Relaxed structures: MgHg3Te4

In MgHg3Te4, every Mg atom was replaced by Be or Cd. Each began in the structure of MgHg3Te4, and the atoms and the lattice relaxed within its symmetry.

MgHg3Te4 (P-4m2), relaxed in r2SCAN (our DFT code):
{"group": "P-4m2", "cell": {"a": 4.642, "c": 13.012}, "sites": [["Hg", "1b", 0.5, 0.5, 0], ["Hg", "2e", 0, 0, 0.2524], ["Mg", "1c", 0.5, 0.5, 0.5], ["Te", "2g", 0, 0.5, 0.3798], ["Te", "2g", 0, 0.5, 0.8737]]}

MgHg3Te4 (P-4m2), relaxed in PBEsol+D3(BJ) (our DFT code):
{"group": "P-4m2", "cell": {"a": 4.55, "c": 12.734}, "sites": [["Hg", "1b", 0.5, 0.5, 0], ["Hg", "2e", 0, 0, 0.2521], ["Mg", "1c", 0.5, 0.5, 0.5], ["Te", "2g", 0, 0.5, 0.379], ["Te", "2g", 0, 0.5, 0.874]]}

MgHg3Te4 (P-4m2), relaxed in N12 (VASP):
{"group": "P-4m2", "cell": {"a": 4.63, "c": 12.988}, "sites": [["Hg", "1b", 0.5, 0.5, 0], ["Hg", "2e", 0, 0, 0.2535], ["Mg", "1c", 0.5, 0.5, 0.5], ["Te", "2g", 0, 0.5, 0.3811], ["Te", "2g", 0, 0.5, 0.8733]]}

MgHg3Te4 (P-4m2), relaxed in revTPSS (VASP):
{"group": "P-4m2", "cell": {"a": 4.649, "c": 13.029}, "sites": [["Hg", "1b", 0.5, 0.5, 0], ["Hg", "2e", 0, 0, 0.2523], ["Mg", "1c", 0.5, 0.5, 0.5], ["Te", "2g", 0, 0.5, 0.3792], ["Te", "2g", 0, 0.5, 0.8738]]}

MgHg3Te4 (P-4m2), relaxed in WC (SIESTA):
{"group": "P-4m2", "cell": {"a": 4.613, "c": 12.951}, "sites": [["Hg", "1b", 0.5, 0.5, 0], ["Hg", "2e", 0, 0, 0.2519], ["Mg", "1c", 0.5, 0.5, 0.5], ["Te", "2g", 0, 0.5, 0.3777], ["Te", "2g", 0, 0.5, 0.8743]]}

BeHg3Te4 (P-4m2), relaxed in PBEsol+D3(BJ) (our DFT code):
{"group": "P-4m2", "cell": {"a": 4.343, "c": 12.685}, "sites": [["Be", "1c", 0.5, 0.5, 0.5], ["Hg", "1b", 0.5, 0.5, 0], ["Hg", "2e", 0, 0, 0.2694], ["Te", "2g", 0, 0.5, 0.4053], ["Te", "2g", 0, 0.5, 0.8652]]}

BeHg3Te4 (P-4m2), relaxed in N12 (VASP):
{"group": "P-4m2", "cell": {"a": 4.431, "c": 12.923}, "sites": [["Be", "1c", 0.5, 0.5, 0.5], ["Hg", "1b", 0.5, 0.5, 0], ["Hg", "2e", 0, 0, 0.2688], ["Te", "2g", 0, 0.5, 0.4047], ["Te", "2g", 0, 0.5, 0.8655]]}

BeHg3Te4 (P-4m2), relaxed in revTPSS (VASP):
{"group": "P-4m2", "cell": {"a": 4.436, "c": 12.972}, "sites": [["Be", "1c", 0.5, 0.5, 0.5], ["Hg", "1b", 0.5, 0.5, 0], ["Hg", "2e", 0, 0, 0.2691], ["Te", "2g", 0, 0.5, 0.4046], ["Te", "2g", 0, 0.5, 0.8654]]}

CdHg3Te4 (P-4m2), relaxed in PBEsol+D3(BJ) (our DFT code):
{"group": "P-4m2", "cell": {"a": 4.553, "c": 12.801}, "sites": [["Cd", "1c", 0.5, 0.5, 0.5], ["Hg", "1b", 0.5, 0.5, 0], ["Hg", "2e", 0, 0, 0.2503], ["Te", "2g", 0, 0.5, 0.3759], ["Te", "2g", 0, 0.5, 0.8748]]}

CdHg3Te4 (P-4m2), relaxed in N12 (VASP):
{"group": "P-4m2", "cell": {"a": 4.641, "c": 13.087}, "sites": [["Cd", "1c", 0.5, 0.5, 0.5], ["Hg", "1b", 0.5, 0.5, 0], ["Hg", "2e", 0, 0, 0.2507], ["Te", "2g", 0, 0.5, 0.3764], ["Te", "2g", 0, 0.5, 0.8746]]}

CdHg3Te4 (P-4m2), relaxed in revTPSS (VASP):
{"group": "P-4m2", "cell": {"a": 4.655, "c": 13.117}, "sites": [["Cd", "1c", 0.5, 0.5, 0.5], ["Hg", "1b", 0.5, 0.5, 0], ["Hg", "2e", 0, 0, 0.2503], ["Te", "2g", 0, 0.5, 0.3758], ["Te", "2g", 0, 0.5, 0.8748]]}

CdHg3Te4 (P-4m2), relaxed in WC (SIESTA):
{"group": "P-4m2", "cell": {"a": 4.612, "c": 13.026}, "sites": [["Cd", "1c", 0.5, 0.5, 0.5], ["Hg", "1b", 0.5, 0.5, 0], ["Hg", "2e", 0, 0, 0.2507], ["Te", "2g", 0, 0.5, 0.3756], ["Te", "2g", 0, 0.5, 0.8749]]}

CdHg3Te4 (P-4m2), held on the lattice of MgHg3Te4, relaxed in r2SCAN (our DFT code):
{"group": "P-4m2", "cell": {"a": 4.642, "c": 13.012}, "sites": [["Cd", "1c", 0.5, 0.5, 0.5], ["Hg", "1b", 0.5, 0.5, 0], ["Hg", "2e", 0, 0, 0.2501], ["Te", "2g", 0, 0.5, 0.3757], ["Te", "2g", 0, 0.5, 0.8749]]}

CdHg3Te4 (P-4m2), held on the lattice of MgHg3Te4, relaxed in PBEsol (VASP):
{"group": "P-4m2", "cell": {"a": 4.608, "c": 12.926}, "sites": [["Cd", "1c", 0.5, 0.5, 0.5], ["Hg", "1b", 0.5, 0.5, 0], ["Hg", "2e", 0, 0, 0.2502], ["Te", "2g", 0, 0.5, 0.3758], ["Te", "2g", 0, 0.5, 0.8748]]}

CdHg3Te4 (P-4m2), held on the lattice of MgHg3Te4, relaxed in PBEsol+D3(BJ) (our DFT code):
{"group": "P-4m2", "cell": {"a": 4.55, "c": 12.735}, "sites": [["Cd", "1c", 0.5, 0.5, 0.5], ["Hg", "1b", 0.5, 0.5, 0], ["Hg", "2e", 0, 0, 0.2504], ["Te", "2g", 0, 0.5, 0.3759], ["Te", "2g", 0, 0.5, 0.8748]]}

CdHg3Te4 (P-4m2), held on the lattice of MgHg3Te4, relaxed in N12 (VASP):
{"group": "P-4m2", "cell": {"a": 4.63, "c": 12.988}, "sites": [["Cd", "1c", 0.5, 0.5, 0.5], ["Hg", "1b", 0.5, 0.5, 0], ["Hg", "2e", 0, 0, 0.2507], ["Te", "2g", 0, 0.5, 0.3764], ["Te", "2g", 0, 0.5, 0.8746]]}

CdHg3Te4 (P-4m2), held on the lattice of MgHg3Te4, relaxed in revTPSS (VASP):
{"group": "P-4m2", "cell": {"a": 4.649, "c": 13.028}, "sites": [["Cd", "1c", 0.5, 0.5, 0.5], ["Hg", "1b", 0.5, 0.5, 0], ["Hg", "2e", 0, 0, 0.2503], ["Te", "2g", 0, 0.5, 0.3758], ["Te", "2g", 0, 0.5, 0.8748]]}
